Relaxed structures: HfCoNiIn

In HfCoNiIn, one Ni atom in 8 was replaced by Fe or Pd. All runs used one cell of 32 atoms, in which the atoms and the lattice relaxed.

HfCoNiIn (F-43m), spin-polarized, relaxed in r2SCAN+rVV10:
{"group": "F-43m", "cell": {"a": 6.234}, "sites": [["Co", "4d", 0.25, 0.25, 0.75], ["Hf", "4a", 0, 0, 0], ["In", "4b", 0, 0, 0.5], ["Ni", "4c", 0.25, 0.25, 0.25]]}

Fe substituting for Ni in HfCoNiIn (F-43m), 1 in 8, spin-polarized, relaxed in r2SCAN:
{"group": "F-43m", "cell": {"a": 12.51}, "sites": [["Co", "4c", 0.25, 0.25, 0.25], ["Co", "4d", 0.25, 0.25, 0.75], ["Co", "24f", 0, 0, 0.251], ["Fe", "4a", 0, 0, 0], ["Hf", "16e", 0.1232, 0.1232, 0.1232], ["Hf", "16e", 0.125, 0.125, 0.625], ["In", "16e", 0.1249, 0.1249, 0.8751], ["In", "16e", 0.1254, 0.1254, 0.3746], ["Ni", "4b", 0, 0, 0.5], ["Ni", "24g", 0.0003, 0.25, 0.75]]}

Fe substituting for Ni in HfCoNiIn (F-43m), 1 in 8, spin-polarized, relaxed in PBEsol:
{"group": "F-43m", "cell": {"a": 12.355}, "sites": [["Co", "4c", 0.25, 0.25, 0.25], ["Co", "4d", 0.25, 0.25, 0.75], ["Co", "24f", 0, 0, 0.2495], ["Fe", "4a", 0, 0, 0], ["Hf", "16e", 0.1242, 0.1242, 0.1242], ["Hf", "16e", 0.1255, 0.1255, 0.6255], ["In", "16e", 0.125, 0.125, 0.875], ["In", "16e", 0.1254, 0.1254, 0.3746], ["Ni", "4b", 0, 0, 0.5], ["Ni", "24g", 0.0002, 0.25, 0.75]]}

Fe substituting for Ni in HfCoNiIn (F-43m), 1 in 8, spin-polarized, relaxed in r2SCAN+rVV10:
{"group": "F-43m", "cell": {"a": 12.46}, "sites": [["Co", "4c", 0.25, 0.25, 0.25], ["Co", "4d", 0.25, 0.25, 0.75], ["Co", "24f", 0, 0, 0.2509], ["Fe", "4a", 0, 0, 0], ["Hf", "16e", 0.1232, 0.1232, 0.1232], ["Hf", "16e", 0.125, 0.125, 0.625], ["In", "16e", 0.1249, 0.1249, 0.8751], ["In", "16e", 0.1254, 0.1254, 0.3746], ["Ni", "4b", 0, 0, 0.5], ["Ni", "24g", 0.0003, 0.25, 0.75]]}

Fe substituting for Ni in HfCoNiIn (F-43m), 1 in 8, spin-polarized, relaxed in HSE06:
{"group": "F-43m", "cell": {"a": 12.597}, "sites": [["Co", "4c", 0.25, 0.25, 0.25], ["Co", "4d", 0.25, 0.25, 0.75], ["Co", "24f", 0, 0, 0.2515], ["Fe", "4a", 0, 0, 0], ["Hf", "16e", 0.1235, 0.1235, 0.1235], ["Hf", "16e", 0.1251, 0.1251, 0.6251], ["In", "16e", 0.1249, 0.1249, 0.8751], ["In", "16e", 0.1252, 0.1252, 0.3748], ["Ni", "4b", 0, 0, 0.5], ["Ni", "24g", 0.0005, 0.25, 0.75]]}

Pd substituting for Ni in HfCoNiIn (F-43m), 1 in 8, spin-polarized, relaxed in r2SCAN:
{"group": "F-43m", "cell": {"a": 12.562}, "sites": [["Co", "4c", 0.25, 0.25, 0.25], ["Co", "4d", 0.25, 0.25, 0.75], ["Co", "24f", 0, 0, 0.2499], ["Hf", "16e", 0.1247, 0.1247, 0.6247], ["Hf", "16e", 0.1271, 0.1271, 0.1271], ["In", "16e", 0.1245, 0.1245, 0.3755], ["In", "16e", 0.1269, 0.1269, 0.8731], ["Ni", "4b", 0, 0, 0.5], ["Ni", "24g", 0.0003, 0.25, 0.25], ["Pd", "4a", 0, 0, 0]]}

Pd substituting for Ni in HfCoNiIn (F-43m), 1 in 8, spin-polarized, relaxed in PBEsol:
{"group": "F-43m", "cell": {"a": 12.402}, "sites": [["Co", "4c", 0.25, 0.25, 0.25], ["Co", "4d", 0.25, 0.25, 0.75], ["Co", "24f", 0, 0, 0.2497], ["Hf", "16e", 0.1246, 0.1246, 0.6246], ["Hf", "16e", 0.1273, 0.1273, 0.1273], ["In", "16e", 0.1244, 0.1244, 0.3756], ["In", "16e", 0.1272, 0.1272, 0.8728], ["Ni", "4b", 0, 0, 0.5], ["Ni", "24g", 0.0005, 0.25, 0.25], ["Pd", "4a", 0, 0, 0]]}

Pd substituting for Ni in HfCoNiIn (F-43m), 1 in 8, spin-polarized, relaxed in r2SCAN+rVV10:
{"group": "F-43m", "cell": {"a": 12.513}, "sites": [["Co", "4c", 0.25, 0.25, 0.25], ["Co", "4d", 0.25, 0.25, 0.75], ["Co", "24f", 0, 0, 0.2498], ["Hf", "16e", 0.1247, 0.1247, 0.6247], ["Hf", "16e", 0.1271, 0.1271, 0.1271], ["In", "16e", 0.1245, 0.1245, 0.3755], ["In", "16e", 0.1269, 0.1269, 0.8731], ["Ni", "4b", 0, 0, 0.5], ["Ni", "24g", 0.0003, 0.25, 0.25], ["Pd", "4a", 0, 0, 0]]}

Pd substituting for Ni in HfCoNiIn (F-43m), 1 in 8, spin-polarized, relaxed in HSE06:
{"group": "F-43m", "cell": {"a": 12.627}, "sites": [["Co", "4c", 0.25, 0.25, 0.25], ["Co", "4d", 0.25, 0.25, 0.75], ["Co", "24f", 0, 0, 0.2498], ["Hf", "16e", 0.1247, 0.1247, 0.6247], ["Hf", "16e", 0.1271, 0.1271, 0.1271], ["In", "16e", 0.1246, 0.1246, 0.3754], ["In", "16e", 0.1267, 0.1267, 0.8733], ["Ni", "4b", 0, 0, 0.5], ["Ni", "24g", 0.0004, 0.25, 0.25], ["Pd", "4a", 0, 0, 0]]}
